Computed properties of NaCaLaH6 (P3)

This crystal was built from NaCaLaF6 (P3) by replacing F by H.

How was it computed?
We optimised the atoms and lattice with plane-wave r2SCAN in our DFT code, keeping the symmetry. We then ran RPA@r2SCAN (VASP) on the result. For comparison we relaxed it with the hybrid HSE06 (our DFT code) and PBEsol (our DFT code).

Computing times, on virtual CPUs of a shared AMD EPYC server
Method | k-points | One run
r2SCAN (our DFT code) | 6×6×8 | 28 s on 1 CPU
r2SCAN (GPAW) | 6×6×8 | not given
PBEsol (our DFT code) | 6×6×8 | 24 s on 1 CPU
SCAN (GPAW) | 6×6×8 | not given
TASK (GPAW) | 6×6×8 | not given
HSE06 (our DFT code) | 6×6×8 | 70 s on 2 CPUs
HISS (our DFT code) | 3×3×4 | 35 s on 1 CPU
RPA@r2SCAN (VASP) | n/a | not given
One run is the wall time to compute the 9-atom cell from scratch, at fixed geometry with those k-points, plus any analysis of its bands, orbitals and charges, which differs between methods. Semilocal runs correct the energies, forces and stresses of HISS (our DFT code) for a coarse k-mesh, and a single run's time leaves them out. The RPA's time for a cell covers about twenty starts of its program, on the primitive cell and several k-meshes, which count as one run.

The relaxed crystal lies within 0.1 Å of the higher symmetry P-6. In a test of crystals so near a higher symmetry, about one in twenty had stopped over 1 meV per atom short of its minimum. The RPA's numerical error is about 5 meV per atom in a crystal with a clear gap and 15 in one without, or at times three times that, so it doesn't resolve smaller differences.

What does the calculation predict?
Property | Method and value
Band gap (eV) | r2SCAN gives 3.56, HSE06 gives 4.15, PBEsol gives 2.93
Formation energy (eV/atom) | r2SCAN gives −0.586, HSE06 gives −0.549, PBEsol gives −0.522, RPA@r2SCAN gives −0.546
Volume per atom (Å³) | r2SCAN gives 12.66, HSE06 gives 12.69, PBEsol gives 12.23
Bulk modulus (GPa) | PBEsol gives 42
Mean electronic permittivity | PBEsol gives 4.94
Shear modulus (GPa) | PBEsol gives 29
Debye temperature from elasticity (K) | PBEsol gives 437

In r2SCAN the gap is indirect; the valence edge is mainly H s.

What is known of its stability?
At 0 K, r2SCAN finds a vibration that is very soft or unstable, though PBEsol finds no imaginary vibration at the zone centre.

Where are the atoms?
data_NaCaLaH6
_symmetry_space_group_name_H-M 'P3'
_symmetry_Int_Tables_number 143
_cell_length_a 5.929
_cell_length_b 5.929
_cell_length_c 3.744
_cell_angle_alpha 90
_cell_angle_beta 90
_cell_angle_gamma 120
loop_
_atom_site_label
_atom_site_fract_x
_atom_site_fract_y
_atom_site_fract_z
H1 0.279 0.3697 0.7198
H2 0.4189 0.0862 0.2189
Na1 0 0 0.2091
Ca1 0.3333 0.6667 0.22
La1 0.6667 0.3333 0.7189